Tetragonal CdCaTe2 from first principles

This crystal was modelled from BaSrTe2 (P4/mmm) by replacing Sr by Ca, then replacing Ba by Cd.

How was it computed?
We optimised the atoms and lattice with plane-wave r2SCAN in our DFT code, keeping the symmetry. We then ran RPA@r2SCAN (VASP) on the result. For comparison we relaxed it with the hybrid HSE06 (VASP) and PBEsol (our DFT code).

Computing times, on virtual CPUs of a shared AMD EPYC server
Method | k-points | One run
r2SCAN (our DFT code) | 8×8×6 | 33 s on 1 CPU
r2SCAN (VASP) | 8×8×6 | not given
PBEsol (our DFT code) | 8×8×6 | 23 s on 1 CPU
r2SCAN+SOC (our DFT code) | 8×8×6 | 92 s on 1 CPU
HSE06 (VASP) | 8×8×6 | not given
HISS (our DFT code) | 8×8×6 | 53 s on 6 CPUs
RPA@r2SCAN (VASP) | n/a | not given
One run is the wall time to compute the 4-atom cell from scratch, at fixed geometry with those k-points, plus any analysis of its bands, orbitals and charges, which differs between methods. HSE06 (VASP) takes its exact exchange from every second k-point along each axis. The RPA's time for a cell covers about twenty starts of its program, on the primitive cell and several k-meshes, which count as one run.

A machine-learned potential finds that this structure, once disturbed, distorts and gains at least 29 meV per atom. The RPA's numerical error is about 5 meV per atom in a crystal with a clear gap and 15 in one without, or at times three times that, so it doesn't resolve smaller differences. HSE06 tends to make a metal's bands too wide and its moments too large, so a GGA is often nearer to measurement. The density of states is a broadened average over interpolated bands, and can be 20% or more from the value at the Fermi level itself.

Where are the atoms?
The crystal is tetragonal (P4/mmm). Its primitive cell in fractional coordinates:
a, b, c = 4.411, 4.411, 6.274 Å; α, β, γ = 90°, 90°, 90°
Ca 0.5 0.5 0.5
Te 0 0 0.5
Te 0.5 0.5 0
Cd 0 0 0

What is known of its stability?
At 0 K, PBEsol finds no imaginary vibration at the zone centre, though PBEsol+D3(BJ) in the program GPAW finds a vibration that is very soft or unstable.

What does the calculation predict?
Property | Method and value
Formation energy (eV/atom) | r2SCAN gives −1.121, HSE06 gives −1.068, PBEsol gives −0.914, RPA@r2SCAN gives −1.075
Volume per atom (Å³) | r2SCAN gives 30.52, HSE06 gives 30.49, PBEsol gives 29.30
Bulk modulus (GPa) | PBEsol gives 46
Density of states at E_F (states/eV per atom) | r2SCAN gives 0.27, HSE06 gives 0.18, PBEsol gives 0.30
Shear modulus (GPa) | PBEsol gives 21
Debye temperature from elasticity (K) | PBEsol gives 204

It has no band gap in r2SCAN, and the states at the Fermi level are mainly Te p. It has none in HSE06 or HISS either.